Relaxed structures: Al3As2Sb

Films of Al3As2Sb with (100) faces were cut to different thicknesses. Each has the bulk's composition, and bare surfaces. Indices refer to the conventional cell of the ordered crystal (Imm2). On the cubic axes of the simpler crystal in which As and Sb aren't told apart, (100) is of the type {110}. The in-plane lattice was held at the bulk's, and all atoms relaxed.

The (100) surface of Al3As2Sb (Imm2), 4.1 Å film, relaxed in PBEsol (VASP):
12
Lattice="12.3913 0 0 0 5.8345 0 0 0 15.0668" pbc="T T F"
Sb 6.196 1.715 6.033
As 2.026 1.699 6.357
As 10.365 1.699 6.357
Al 4.053 2.713 7.252
Al 8.338 2.713 7.252
Al 0 2.589 7.397
Al 6.196 5.506 7.67
Al 2.142 5.63 7.815
Al 10.249 5.63 7.815
As 4.17 4.616 8.709
As 8.222 4.616 8.709
Sb 0 4.633 9.034

The (100) surface of Al3As2Sb (Imm2), 6.2 Å film, relaxed in PBEsol (VASP):
18
Lattice="12.3913 0 0 0 5.8345 0 0 0 17.1336" pbc="T T F"
Sb 6.196 1.418 6.155
As 2.08 1.438 6.315
As 10.311 1.438 6.315
Al 0 2.555 6.919
Al 4.035 2.74 6.948
Al 8.357 2.74 6.948
Al 6.196 0.167 8.567
Al 2.177 0.359 8.567
Al 10.214 0.359 8.567
Sb 0 4.631 8.567
As 4.115 4.603 8.567
As 8.276 4.603 8.567
Al 0 2.555 10.214
Al 4.035 2.74 10.185
Al 8.357 2.74 10.185
As 2.08 1.438 10.818
As 10.311 1.438 10.818
Sb 6.196 1.418 10.978

The (100) surface of Al3As2Sb (Imm2), 8.3 Å film, relaxed in PBEsol (VASP):
24
Lattice="12.3913 0 0 0 5.8345 0 0 0 19.2004" pbc="T T F"
Sb 6.196 1.456 6.088
As 2.075 1.425 6.317
As 10.317 1.425 6.317
Al 0 2.487 7.033
Al 4.032 2.656 7.073
Al 8.359 2.656 7.073
Al 6.196 0.038 8.365
Al 2.164 0.247 8.473
Al 10.227 0.247 8.473
As 4.11 4.54 8.627
As 8.282 4.54 8.627
Sb 0 4.538 8.656
Sb 6.196 1.621 10.544
As 2.086 1.623 10.573
As 10.305 1.623 10.573
Al 4.031 3.164 10.727
Al 8.36 3.164 10.727
Al 0 2.956 10.836
Al 2.163 5.573 12.127
Al 10.228 5.573 12.127
Al 6.196 5.404 12.167
As 4.121 4.342 12.884
As 8.27 4.342 12.884
Sb 0 4.373 13.112
